Relaxed structures: Y5Te

The outermost plane of Y on both faces of a (110) film of Y5Te was replaced by Sc, La or Lu. The film has 30 atoms in its cell. They relaxed, at the in-plane lattice that an earlier step gave it.

A (110) film of Y5Te, about 13 Å thick, relaxed in PBEsol:
30
Lattice="12.3419 0 0 0 5.345 0 0 0 23.7291" pbc="T T F"
Te 6.171 0 6.243
Y 4.44 2.672 6.576
Y 7.902 2.672 6.576
Y 0 2.672 6.833
Y 2.147 0 6.925
Y 10.195 0 6.925
Y 4.505 0 9.112
Y 7.837 0 9.112
Y 2.366 2.672 9.19
Te 6.171 2.672 9.158
Y 9.976 2.672 9.19
Y 0 0 9.399
Y 2.389 0 11.865
Te 6.171 0 11.865
Y 9.953 0 11.865
Y 0 2.672 11.865
Y 4.486 2.672 11.865
Y 7.856 2.672 11.865
Y 0 0 14.33
Y 2.366 2.672 14.539
Y 9.976 2.672 14.539
Y 4.505 0 14.617
Y 7.837 0 14.617
Te 6.171 2.672 14.571
Y 2.147 0 16.804
Y 10.195 0 16.804
Y 0 2.672 16.896
Y 4.44 2.672 17.153
Y 7.902 2.672 17.153
Te 6.171 0 17.486

A (110) film of Y5Te, about 13 Å thick, with Sc for the outermost Y, relaxed in PBEsol:
30
Lattice="12.3419 0 0 0 5.345 0 0 0 24.2428" pbc="T T F"
Te 6.171 0 6.586
Sc 4.559 2.672 7.042
Sc 7.783 2.672 7.042
Y 2.302 0 7.093
Y 10.04 0 7.093
Y 0 2.672 7.078
Y 4.518 0 9.392
Y 7.824 0 9.392
Y 2.38 2.672 9.4
Y 9.962 2.672 9.4
Y 0 0 9.536
Te 6.171 2.672 9.477
Y 2.341 0 12.121
Te 6.171 0 12.121
Y 10.001 0 12.121
Y 0 2.672 12.121
Y 4.46 2.672 12.121
Y 7.882 2.672 12.121
Y 0 0 14.707
Y 2.38 2.672 14.842
Te 6.171 2.672 14.766
Y 9.962 2.672 14.842
Y 4.518 0 14.85
Y 7.824 0 14.85
Y 2.302 0 17.15
Y 10.04 0 17.15
Y 0 2.672 17.165
Sc 4.559 2.672 17.201
Sc 7.783 2.672 17.201
Te 6.171 0 17.657

A (110) film of Y5Te, about 13 Å thick, with La for the outermost Y, relaxed in PBEsol:
30
Lattice="12.3419 0 0 0 5.345 0 0 0 24.2428" pbc="T T F"
Te 6.171 0 6.492
La 4.393 2.672 6.589
La 7.949 2.672 6.589
Y 0 2.672 7.128
Y 2.08 0 7.25
Y 10.262 0 7.25
Y 4.51 0 9.373
Y 7.832 0 9.373
Te 6.171 2.672 9.352
Y 2.379 2.672 9.472
Y 9.963 2.672 9.472
Y 0 0 9.729
Y 2.42 0 12.121
Te 6.171 0 12.121
Y 9.922 0 12.121
Y 0 2.672 12.121
Y 4.503 2.672 12.121
Y 7.839 2.672 12.121
Y 0 0 14.514
Y 2.379 2.672 14.771
Y 9.963 2.672 14.771
Y 4.51 0 14.87
Y 7.832 0 14.87
Te 6.171 2.672 14.891
Y 2.08 0 16.993
Y 10.262 0 16.993
Y 0 2.672 17.115
La 4.393 2.672 17.654
La 7.949 2.672 17.654
Te 6.171 0 17.751

A (110) film of Y5Te, about 13 Å thick, with Lu for the outermost Y, relaxed in PBEsol:
30
Lattice="12.3419 0 0 0 5.345 0 0 0 24.2428" pbc="T T F"
Te 6.171 0 6.533
Lu 4.453 2.672 6.931
Lu 7.889 2.672 6.931
Y 2.22 0 7.12
Y 10.122 0 7.12
Y 0 2.672 7.074
Y 4.506 0 9.374
Y 7.836 0 9.374
Y 2.363 2.672 9.421
Y 9.979 2.672 9.421
Te 6.171 2.672 9.456
Y 0 0 9.583
Y 2.362 0 12.121
Te 6.171 0 12.121
Y 9.98 0 12.121
Y 0 2.672 12.121
Y 4.467 2.672 12.121
Y 7.875 2.672 12.121
Y 0 0 14.66
Y 2.363 2.672 14.822
Te 6.171 2.672 14.786
Y 9.979 2.672 14.822
Y 4.506 0 14.868
Y 7.836 0 14.868
Y 2.22 0 17.123
Y 10.122 0 17.123
Y 0 2.672 17.169
Lu 4.453 2.672 17.311
Lu 7.889 2.672 17.311
Te 6.171 0 17.709
